Relaxed structures: C4H9NO4S

In C4H9NO4S, every S atom was replaced by Se or Te. Each began in the structure of C4H9NO4S, and the atoms and the lattice relaxed within its symmetry.

C4H9NO4S (Pc), relaxed in HSE06+D3 (VASP):
{"group": "Pc", "cell": {"a": 6.887, "b": 4.815, "c": 12.143, "beta": 117.21}, "sites": [["C", "2a", 0.1627, 0.3195, 0.2738], ["C", "2a", 0.5876, 0.3293, 0.9795], ["C", "2a", 0.78, 0.4905, 0.5], ["C", "2a", 0.9734, 0.494, 0.7574], ["H", "2a", 0.0306, 0.3607, 0.8392], ["H", "2a", 0.2687, 0.1476, 0.5211], ["H", "2a", 0.3106, 0.3204, 0.6512], ["H", "2a", 0.3341, 0.0326, 0.1527], ["H", "2a", 0.4093, 0.0284, 0.8779], ["H", "2a", 0.516, 0.1736, 0.6352], ["H", "2a", 0.73, 0.3581, 0.4183], ["H", "2a", 0.842, 0.3768, 0.2556], ["H", "2a", 0.9143, 0.3798, 0.0059], ["N", "2a", 0.3559, 0.1509, 0.616], ["O", "2a", 0.209, 0.1316, 0.3553], ["O", "2a", 0.2613, 0.3545, 0.2104], ["O", "2a", 0.4793, 0.3584, 0.0348], ["O", "2a", 0.5489, 0.1396, 0.8942], ["S", "2a", 0.8714, 0.2602, 0.629]]}

C4H9NO4S (Pc), relaxed in rVV10 (our DFT code):
{"group": "Pc", "cell": {"a": 6.854, "b": 4.829, "c": 12.157, "beta": 117.29}, "sites": [["C", "2a", 0.1607, 0.3241, 0.2746], ["C", "2a", 0.5872, 0.3361, 0.9783], ["C", "2a", 0.7806, 0.4792, 0.4985], ["C", "2a", 0.9718, 0.4839, 0.7593], ["H", "2a", 0.031, 0.3505, 0.8417], ["H", "2a", 0.2686, 0.1422, 0.5207], ["H", "2a", 0.3117, 0.3151, 0.6522], ["H", "2a", 0.3351, 0.0403, 0.1535], ["H", "2a", 0.411, 0.0307, 0.877], ["H", "2a", 0.5207, 0.1667, 0.6361], ["H", "2a", 0.7295, 0.346, 0.4165], ["H", "2a", 0.8355, 0.3902, 0.2556], ["H", "2a", 0.919, 0.3936, 0.0061], ["N", "2a", 0.3578, 0.1446, 0.6166], ["O", "2a", 0.2024, 0.1299, 0.3543], ["O", "2a", 0.2636, 0.3599, 0.2121], ["O", "2a", 0.4747, 0.3632, 0.0322], ["O", "2a", 0.5528, 0.1416, 0.893], ["S", "2a", 0.8713, 0.2435, 0.6293]]}

C4H9NO4S (Pc), relaxed in r2SCAN+D3(BJ) (our DFT code):
{"group": "Pc", "cell": {"a": 6.829, "b": 4.787, "c": 12.161, "beta": 117.65}, "sites": [["C", "2a", 0.1627, 0.3215, 0.2748], ["C", "2a", 0.5851, 0.3328, 0.9781], ["C", "2a", 0.7803, 0.4848, 0.4993], ["C", "2a", 0.9719, 0.4875, 0.7573], ["H", "2a", 0.0297, 0.355, 0.8396], ["H", "2a", 0.2693, 0.1445, 0.522], ["H", "2a", 0.3134, 0.3187, 0.6523], ["H", "2a", 0.3374, 0.0357, 0.1544], ["H", "2a", 0.407, 0.0292, 0.8769], ["H", "2a", 0.5208, 0.1707, 0.6361], ["H", "2a", 0.7296, 0.3537, 0.417], ["H", "2a", 0.836, 0.3847, 0.2525], ["H", "2a", 0.9174, 0.3851, 0.0073], ["N", "2a", 0.3589, 0.1483, 0.6172], ["O", "2a", 0.2043, 0.1304, 0.355], ["O", "2a", 0.2661, 0.3567, 0.214], ["O", "2a", 0.4743, 0.3607, 0.032], ["O", "2a", 0.5485, 0.141, 0.8929], ["S", "2a", 0.8723, 0.2484, 0.6285]]}

C4H9NO4S (Pc), relaxed in r2SCAN+D4 (our DFT code):
{"group": "Pc", "cell": {"a": 6.873, "b": 4.787, "c": 12.179, "beta": 117.73}, "sites": [["C", "2a", 0.1631, 0.3206, 0.2743], ["C", "2a", 0.5853, 0.332, 0.9785], ["C", "2a", 0.7792, 0.4859, 0.4993], ["C", "2a", 0.9734, 0.4893, 0.7575], ["H", "2a", 0.0317, 0.357, 0.8399], ["H", "2a", 0.2703, 0.1459, 0.5219], ["H", "2a", 0.3121, 0.32, 0.6518], ["H", "2a", 0.3365, 0.0342, 0.1539], ["H", "2a", 0.4069, 0.0288, 0.8768], ["H", "2a", 0.5195, 0.1728, 0.6368], ["H", "2a", 0.7282, 0.3546, 0.4171], ["H", "2a", 0.8392, 0.3821, 0.2535], ["H", "2a", 0.9151, 0.3837, 0.0069], ["N", "2a", 0.3583, 0.1499, 0.6171], ["O", "2a", 0.2063, 0.1302, 0.3551], ["O", "2a", 0.2635, 0.355, 0.2124], ["O", "2a", 0.4766, 0.3592, 0.0331], ["O", "2a", 0.5476, 0.1413, 0.8928], ["S", "2a", 0.8723, 0.2498, 0.6287]]}

C4H9NO4Se (Pc), relaxed in rVV10 (our DFT code):
{"group": "Pc", "cell": {"a": 7.132, "b": 4.892, "c": 12.024, "beta": 117.27}, "sites": [["C", "2a", 0.1665, 0.3248, 0.2758], ["C", "2a", 0.582, 0.3368, 0.9755], ["C", "2a", 0.7646, 0.4836, 0.4892], ["C", "2a", 0.9909, 0.4877, 0.7699], ["H", "2a", 0.0557, 0.3584, 0.854], ["H", "2a", 0.2733, 0.1389, 0.5193], ["H", "2a", 0.3082, 0.3073, 0.6516], ["H", "2a", 0.332, 0.0435, 0.1524], ["H", "2a", 0.4105, 0.0297, 0.8769], ["H", "2a", 0.5134, 0.163, 0.6393], ["H", "2a", 0.7104, 0.3547, 0.4053], ["H", "2a", 0.8627, 0.3883, 0.2696], ["H", "2a", 0.8964, 0.3909, 0.9955], ["N", "2a", 0.3556, 0.1401, 0.6166], ["O", "2a", 0.21, 0.1259, 0.3538], ["O", "2a", 0.2583, 0.3653, 0.2091], ["O", "2a", 0.4766, 0.3699, 0.0315], ["O", "2a", 0.5472, 0.137, 0.892], ["Se", "2a", 0.8707, 0.2233, 0.6301]]}

C4H9NO4Se (Pc), relaxed in r2SCAN+D4 (our DFT code):
{"group": "Pc", "cell": {"a": 7.159, "b": 4.853, "c": 12.039, "beta": 117.88}, "sites": [["C", "2a", 0.1686, 0.321, 0.2752], ["C", "2a", 0.5808, 0.3324, 0.9765], ["C", "2a", 0.763, 0.4891, 0.4904], ["C", "2a", 0.9925, 0.4929, 0.7678], ["H", "2a", 0.0571, 0.365, 0.8522], ["H", "2a", 0.2757, 0.144, 0.5201], ["H", "2a", 0.3082, 0.3135, 0.6505], ["H", "2a", 0.3325, 0.0358, 0.1523], ["H", "2a", 0.4065, 0.0286, 0.8767], ["H", "2a", 0.5124, 0.1698, 0.6408], ["H", "2a", 0.7075, 0.3619, 0.406], ["H", "2a", 0.8664, 0.3806, 0.2672], ["H", "2a", 0.892, 0.3828, 0.996], ["N", "2a", 0.3559, 0.1467, 0.6168], ["O", "2a", 0.2146, 0.1269, 0.355], ["O", "2a", 0.257, 0.3593, 0.2086], ["O", "2a", 0.4809, 0.3637, 0.0341], ["O", "2a", 0.5414, 0.1384, 0.8914], ["Se", "2a", 0.8719, 0.2311, 0.6296]]}

C4H9NO4Te (Pc), relaxed in rVV10 (our DFT code):
{"group": "Pc", "cell": {"a": 7.602, "b": 4.957, "c": 11.673, "beta": 115.92}, "sites": [["C", "2a", 0.0178, 0.4975, 0.7849], ["C", "2a", 0.1768, 0.3244, 0.2791], ["C", "2a", 0.5709, 0.3354, 0.9692], ["C", "2a", 0.7416, 0.4984, 0.4755], ["H", "2a", 0.0869, 0.3664, 0.869], ["H", "2a", 0.2802, 0.1259, 0.5181], ["H", "2a", 0.3057, 0.289, 0.6529], ["H", "2a", 0.331, 0.0574, 0.1528], ["H", "2a", 0.4098, 0.0254, 0.8773], ["H", "2a", 0.5008, 0.1515, 0.6421], ["H", "2a", 0.6873, 0.3703, 0.3899], ["H", "2a", 0.8571, 0.3719, 0.9738], ["H", "2a", 0.9086, 0.377, 0.297], ["N", "2a", 0.3534, 0.1258, 0.6173], ["O", "2a", 0.216, 0.1129, 0.3507], ["O", "2a", 0.2622, 0.3812, 0.2107], ["O", "2a", 0.4681, 0.3893, 0.0232], ["O", "2a", 0.5413, 0.1199, 0.893], ["Te", "2a", 0.8695, 0.2117, 0.631]]}

C4H9NO4Te (Pc), relaxed in r2SCAN+D3(BJ) (our DFT code):
{"group": "Pc", "cell": {"a": 7.609, "b": 4.918, "c": 11.634, "beta": 116.31}, "sites": [["C", "2a", 0.0187, 0.4982, 0.2835], ["C", "2a", 0.1784, 0.3213, 0.2789], ["C", "2a", 0.5698, 0.3312, 0.9697], ["C", "2a", 0.7405, 0.4965, 0.9765], ["H", "2a", 0.0882, 0.371, 0.8678], ["H", "2a", 0.2816, 0.128, 0.5184], ["H", "2a", 0.306, 0.2918, 0.6522], ["H", "2a", 0.3314, 0.0534, 0.1528], ["H", "2a", 0.4073, 0.0245, 0.8767], ["H", "2a", 0.4996, 0.1548, 0.6428], ["H", "2a", 0.6853, 0.3766, 0.3905], ["H", "2a", 0.8538, 0.365, 0.974], ["H", "2a", 0.9119, 0.371, 0.2964], ["N", "2a", 0.3535, 0.129, 0.6173], ["O", "2a", 0.2188, 0.1122, 0.3513], ["O", "2a", 0.2623, 0.3784, 0.2112], ["O", "2a", 0.47, 0.385, 0.0243], ["O", "2a", 0.5378, 0.1197, 0.8924], ["Te", "2a", 0.8702, 0.2191, 0.6307]]}

C4H9NO4Te (Pc), relaxed in r2SCAN+D4 (our DFT code):
{"group": "Pc", "cell": {"a": 7.635, "b": 4.922, "c": 11.657, "beta": 116.37}, "sites": [["C", "2a", 0.0197, 0.4971, 0.2837], ["C", "2a", 0.1785, 0.3204, 0.2786], ["C", "2a", 0.5698, 0.3303, 0.9698], ["C", "2a", 0.7404, 0.4949, 0.977], ["H", "2a", 0.0896, 0.3717, 0.8677], ["H", "2a", 0.2818, 0.1291, 0.5181], ["H", "2a", 0.3047, 0.2929, 0.6514], ["H", "2a", 0.3305, 0.0518, 0.1523], ["H", "2a", 0.4071, 0.024, 0.8766], ["H", "2a", 0.4985, 0.1565, 0.6431], ["H", "2a", 0.6857, 0.3782, 0.391], ["H", "2a", 0.8532, 0.3631, 0.9745], ["H", "2a", 0.9139, 0.37, 0.2972], ["N", "2a", 0.3528, 0.1304, 0.617], ["O", "2a", 0.2198, 0.1121, 0.3514], ["O", "2a", 0.2611, 0.377, 0.2104], ["O", "2a", 0.4702, 0.3845, 0.0242], ["O", "2a", 0.5376, 0.119, 0.8925], ["Te", "2a", 0.8701, 0.2208, 0.6309]]}
